Crystal record: Na4AgCoO4 (Pmn21)

The starting structure is that of Na5MnO4 (Pmn21), with Mn replaced by Co, and the Na on one of its sites replaced by Ag.

VASP relaxed the atoms and the lattice in PBE+U, with PBE PAW potentials (O, Na_pv, Co, Ag), a 520 eV cutoff, Gaussian smearing of 0.05 eV, U = 3.32 eV on Co d and 3×4×4 k-points along the computed cell's own vectors. r2SCAN was run once at that geometry, with no U, from the same starting spins. The spins are collinear and spin–orbit coupling is left out, so no moment has an orbital part. An atom's moment is the part within a sphere round it, so the atoms' moments needn't add up to the cell's. In a test, such moments on V to Ni lay typically 0.2 to 0.4 μB from measured ordered moments. In a test, a search of spin orders like the one below ended with antiparallel spins for three in four known antiferromagnets, and with parallel ones for seven in eight ferromagnets.

Computing times, on virtual CPUs of a shared Intel Xeon server
Method | k-points | Work | Runs | Total CPU time
PBE+U (VASP) | 3×4×4 | 1 cell of 20 atoms, relaxed | 35 | 10 h
r2SCAN (VASP) | 3×4×4 | 1 cell of 20 atoms, fixed geometry | 1 | 43 min
A total includes any relaxation, mostly from another method's geometry, and further runs for band edges, spin states, other properties or references, whose cells and meshes can differ.

The PBE+U formation energy is against the pure elements, each relaxed by the same method but with no U on Co. It includes the fitted corrections of Wang et al. (2021) that the Materials Project uses: −0.687 eV for each O and −1.638 eV for each Co. In a test on known compounds, such values lay typically 0.05 eV per atom from measured enthalpies, and over 0.18 in one case of ten. It doesn't show whether the crystal is stable against other compounds.

The crystal is orthorhombic (Pmn21). Its 20-atom cell in extended XYZ format, in Å:
20
Lattice="7.2273 0 0 0 6.7555 0 0 0 6.1186" pbc="T T T"
O 3.614 6.212 3.942
O 0 0.543 0.883
O 3.614 1.265 1.31
O 0 5.49 4.369
O 5.163 2.045 3.833
O 5.678 4.71 0.774
O 1.549 4.71 0.774
O 2.064 2.045 3.833
Na 5.214 4.209 4.545
Na 1.601 2.547 1.485
Na 2.013 4.209 4.545
Na 5.627 2.547 1.485
Na 1.43 6.23 2.588
Na 5.797 6.23 2.588
Na 5.044 0.525 5.647
Na 2.184 0.525 5.647
Co 3.614 1.113 3.121
Co 0 5.642 0.062
Ag 3.614 4.846 0.855
Ag 0 1.909 3.914

Spin moments in μB, in the same order of atoms:
PBE+U: 0.23 −0.23 0.25 −0.25 0.12 −0.12 −0.12 0.12 0.00 0.00 0.00 0.00 0.00 0.00 0.00 0.00 2.93 −2.93 −0.03 0.03
r2SCAN: 0.26 −0.26 0.28 −0.28 0.14 −0.14 −0.14 0.14 0.00 0.00 0.00 0.00 0.00 0.00 0.00 0.00 2.88 −2.88 −0.03 0.03

Property | Method and value
Net spin moment of the 20-atom cell | PBE+U gives 0.00 μB, r2SCAN gives 0.00 μB
Formation energy | PBE+U gives −1.336 eV/atom
Volume | PBE+U gives 14.94 Å³ per atom

In PBE+U the state given has antiparallel spins that cancel, and a gap at the computed k-points. Its spins started with sizes of 4 μB on Co. The crystal was first relaxed from a start with parallel spins, and one other pattern of signs was then tried at that geometry. That lay 4 meV per atom of Co below the first state, so it was relaxed in its turn and is the one given. The first had parallel spins, with a net moment of 8.00 μB for this cell. So small a difference leaves the true order open. The same was done from low starting moments on Co, which ended 26 meV per atom higher, with up to 1.9 μB on Co. The relaxation kept the symmetry of the atoms and their starting spins. Any distortions of under 0.02 Å were then averaged out.